Relaxed structures: RbNiBr3

Films of RbNiBr3 with (10-10) faces were cut to different thicknesses. Each has the bulk's composition, and bare surfaces. The in-plane lattice was held at the bulk's, and all atoms relaxed.

The (10-10) surface of RbNiBr3 (P63/mmc), 6.3 Å film, spin-polarized, not the ground state, relaxed in HSE06:
10
Lattice="7.466 0 0 0 6.3043 0 0 0 17.1821" pbc="T T F"
Br 3.733 1.576 6.608
Rb 0 1.576 6.842
Br 1.969 4.728 7.522
Br 5.497 4.728 7.522
Ni 3.733 0 8.591
Ni 3.733 3.152 8.591
Br 1.969 1.576 9.66
Br 5.497 1.576 9.66
Rb 0 4.728 10.34
Br 3.733 4.728 10.574

The (10-10) surface of RbNiBr3 (P63/mmc), 6.3 Å film, spin-polarized, not the ground state, relaxed in PBEsol:
10
Lattice="7.2435 0 0 0 6.1309 0 0 0 17.1821" pbc="T T F"
Br 3.622 1.533 6.635
Rb 0 1.533 6.861
Br 1.901 4.598 7.535
Br 5.342 4.598 7.535
Ni 3.622 0 8.591
Ni 3.622 3.065 8.591
Br 1.901 1.533 9.647
Br 5.342 1.533 9.647
Rb 0 4.598 10.321
Br 3.622 4.598 10.547

The (10-10) surface of RbNiBr3 (P63/mmc), 6.3 Å film, spin-polarized, not the ground state, relaxed in r2SCAN:
10
Lattice="7.3759 0 0 0 6.2302 0 0 0 17.1821" pbc="T T F"
Br 3.688 1.558 6.604
Rb 0 1.558 6.83
Br 1.928 4.673 7.519
Br 5.448 4.673 7.519
Ni 3.688 0 8.591
Ni 3.688 3.115 8.591
Br 1.928 1.558 9.663
Br 5.448 1.558 9.663
Rb 0 4.673 10.352
Br 3.688 4.673 10.578

The (10-10) surface of RbNiBr3 (P63/mmc), 6.3 Å film, spin-polarized, not the ground state, relaxed in r2SCAN+rVV10:
10
Lattice="7.2674 0 0 0 6.1537 0 0 0 17.1821" pbc="T T F"
Br 3.634 1.538 6.597
Rb 0 1.538 6.825
Br 1.878 4.615 7.516
Br 5.39 4.615 7.516
Ni 3.634 0 8.591
Ni 3.634 3.077 8.591
Br 1.878 1.538 9.666
Br 5.39 1.538 9.666
Rb 0 4.615 10.357
Br 3.634 4.615 10.585

The (10-10) surface of RbNiBr3 (P63/mmc), 12.5 Å film, spin-polarized, not the ground state, relaxed in HSE06:
20
Lattice="7.466 0 0 0 6.3043 0 0 0 23.4551" pbc="T T F"
Br 3.733 1.576 6.475
Rb 0 1.576 6.757
Br 1.955 4.728 7.458
Br 5.511 4.728 7.458
Ni 3.733 3.16 8.454
Ni 3.733 6.296 8.454
Br 1.994 1.576 9.54
Br 5.472 1.576 9.54
Br 3.733 4.728 10.482
Rb 0 4.728 10.639
Rb 3.733 1.576 12.816
Br 0 1.576 12.973
Br 1.739 4.728 13.915
Br 5.727 4.728 13.915
Ni 0 0.008 15.001
Ni 0 3.144 15.001
Br 1.778 1.576 15.997
Br 5.688 1.576 15.997
Rb 3.733 4.728 16.698
Br 0 4.728 16.98

The (10-10) surface of RbNiBr3 (P63/mmc), 12.5 Å film, spin-polarized, not the ground state, relaxed in PBEsol:
20
Lattice="7.2435 0 0 0 6.1309 0 0 0 23.4551" pbc="T T F"
Br 3.622 1.533 6.601
Rb 0 1.533 6.86
Br 1.883 4.598 7.565
Br 5.36 4.598 7.565
Ni 3.622 3.071 8.552
Ni 3.622 6.125 8.552
Br 1.918 1.533 9.616
Br 5.326 1.533 9.616
Br 3.622 4.598 10.548
Rb 0 4.598 10.66
Rb 3.622 1.533 12.795
Br 0 1.533 12.907
Br 1.704 4.598 13.839
Br 5.54 4.598 13.839
Ni 0 0.006 14.903
Ni 0 3.06 14.903
Br 1.739 1.533 15.89
Br 5.505 1.533 15.89
Rb 3.622 4.598 16.595
Br 0 4.598 16.854

The (10-10) surface of RbNiBr3 (P63/mmc), 12.5 Å film, spin-polarized, not the ground state, relaxed in r2SCAN:
20
Lattice="7.3759 0 0 0 6.2302 0 0 0 23.4551" pbc="T T F"
Br 3.688 1.558 6.51
Rb 0 1.558 6.78
Br 1.912 4.673 7.494
Br 5.464 4.673 7.494
Ni 3.688 3.122 8.494
Ni 3.688 6.223 8.494
Br 1.949 1.558 9.579
Br 5.427 1.558 9.579
Br 3.688 4.673 10.525
Rb 0 4.673 10.651
Rb 3.688 1.558 12.804
Br 0 1.558 12.93
Br 1.739 4.673 13.876
Br 5.637 4.673 13.876
Ni 0 0.007 14.961
Ni 0 3.108 14.961
Br 1.776 1.558 15.962
Br 5.6 1.558 15.962
Rb 3.688 4.673 16.675
Br 0 4.673 16.945

The (10-10) surface of RbNiBr3 (P63/mmc), 12.5 Å film, spin-polarized, not the ground state, relaxed in r2SCAN+rVV10:
20
Lattice="7.2674 0 0 0 6.1537 0 0 0 23.4551" pbc="T T F"
Br 3.634 1.538 6.548
Rb 0 1.538 6.815
Br 1.86 4.615 7.536
Br 5.408 4.615 7.536
Ni 3.634 3.083 8.538
Ni 3.634 6.147 8.538
Br 1.897 1.538 9.624
Br 5.37 1.538 9.624
Br 3.634 4.615 10.571
Rb 0 4.615 10.664
Rb 3.634 1.538 12.791
Br 0 1.538 12.884
Br 1.737 4.615 13.831
Br 5.531 4.615 13.831
Ni 0 0.006 14.917
Ni 0 3.07 14.917
Br 1.774 1.538 15.92
Br 5.494 1.538 15.92
Rb 3.634 4.615 16.64
Br 0 4.615 16.907

The (10-10) surface of RbNiBr3 (P63/mmc), 18.8 Å film, spin-polarized, not the ground state, relaxed in HSE06:
30
Lattice="7.466 0 0 0 6.3043 0 0 0 29.7282" pbc="T T F"
Br 3.733 1.576 6.383
Rb 0 1.576 6.665
Br 1.955 4.728 7.368
Br 5.511 4.728 7.368
Ni 3.733 3.161 8.361
Ni 3.733 6.296 8.361
Br 1.995 1.576 9.446
Br 5.471 1.576 9.446
Br 3.733 4.728 10.392
Rb 0 4.728 10.557
Rb 3.733 1.576 12.722
Br 0 1.576 12.843
Br 1.754 4.728 13.849
Br 5.712 4.728 13.849
Ni 0 0 14.864
Ni 0 3.152 14.864
Br 1.754 1.576 15.879
Br 5.712 1.576 15.879
Br 0 4.728 16.885
Rb 3.733 4.728 17.006
Rb 0 1.576 19.172
Br 3.733 1.576 19.336
Br 1.995 4.728 20.282
Br 5.471 4.728 20.282
Ni 3.733 0.009 21.367
Ni 3.733 3.144 21.367
Br 1.955 1.576 22.361
Br 5.511 1.576 22.361
Rb 0 4.728 23.063
Br 3.733 4.728 23.346

The (10-10) surface of RbNiBr3 (P63/mmc), 18.8 Å film, spin-polarized, not the ground state, relaxed in PBEsol:
30
Lattice="7.2435 0 0 0 6.1309 0 0 0 29.7282" pbc="T T F"
Br 3.622 1.533 6.599
Rb 0 1.533 6.858
Br 1.883 4.598 7.566
Br 5.361 4.598 7.566
Ni 3.622 3.072 8.55
Ni 3.622 6.125 8.55
Br 1.918 1.533 9.613
Br 5.325 1.533 9.613
Br 3.622 4.598 10.548
Rb 0 4.598 10.674
Rb 3.622 1.533 12.789
Br 0 1.533 12.878
Br 1.722 4.598 13.866
Br 5.522 4.598 13.866
Ni 0 0 14.864
Ni 0 3.065 14.864
Br 1.722 1.533 15.862
Br 5.522 1.533 15.862
Br 0 4.598 16.851
Rb 3.622 4.598 16.94
Rb 0 1.533 19.054
Br 3.622 1.533 19.18
Br 1.918 4.598 20.115
Br 5.325 4.598 20.115
Ni 3.622 0.006 21.178
Ni 3.622 3.059 21.178
Br 1.883 1.533 22.163
Br 5.361 1.533 22.163
Rb 0 4.598 22.87
Br 3.622 4.598 23.129

The (10-10) surface of RbNiBr3 (P63/mmc), 18.8 Å film, spin-polarized, not the ground state, relaxed in r2SCAN:
30
Lattice="7.3759 0 0 0 6.2302 0 0 0 29.7282" pbc="T T F"
Br 3.688 1.558 6.452
Rb 0 1.558 6.722
Br 1.911 4.673 7.438
Br 5.465 4.673 7.438
Ni 3.688 3.123 8.437
Ni 3.688 6.223 8.437
Br 1.95 1.558 9.52
Br 5.426 1.558 9.52
Br 3.688 4.673 10.47
Rb 0 4.673 10.606
Rb 3.688 1.558 12.748
Br 0 1.558 12.841
Br 1.755 4.673 13.847
Br 5.62 4.673 13.847
Ni 0 0 14.864
Ni 0 3.115 14.864
Br 1.755 1.558 15.881
Br 5.62 1.558 15.881
Br 0 4.673 16.887
Rb 3.688 4.673 16.98
Rb 0 1.558 19.122
Br 3.688 1.558 19.258
Br 1.95 4.673 20.208
Br 5.426 4.673 20.208
Ni 3.688 0.008 21.292
Ni 3.688 3.108 21.292
Br 1.911 1.558 22.29
Br 5.465 1.558 22.29
Rb 0 4.673 23.007
Br 3.688 4.673 23.276

The (10-10) surface of RbNiBr3 (P63/mmc), 18.8 Å film, spin-polarized, not the ground state, relaxed in r2SCAN+rVV10:
30
Lattice="7.2674 0 0 0 6.1537 0 0 0 29.7282" pbc="T T F"
Br 3.634 1.538 6.534
Rb 0 1.538 6.801
Br 1.859 4.615 7.525
Br 5.408 4.615 7.525
Ni 3.634 3.084 8.527
Ni 3.634 6.147 8.527
Br 1.898 1.538 9.61
Br 5.37 1.538 9.61
Br 3.634 4.615 10.562
Rb 0 4.615 10.665
Br 0 1.538 12.84
Rb 3.634 1.538 12.775
Br 1.755 4.615 13.847
Br 5.512 4.615 13.847
Ni 0 0 14.864
Ni 0 3.077 14.864
Br 1.755 1.538 15.881
Br 5.512 1.538 15.881
Br 0 4.615 16.888
Rb 3.634 4.615 16.954
Rb 0 1.538 19.063
Br 3.634 1.538 19.166
Br 1.898 4.615 20.118
Br 5.37 4.615 20.118
Ni 3.634 0.007 21.202
Ni 3.634 3.07 21.202
Br 1.859 1.538 22.203
Br 5.408 1.538 22.203
Rb 0 4.615 22.927
Br 3.634 4.615 23.194
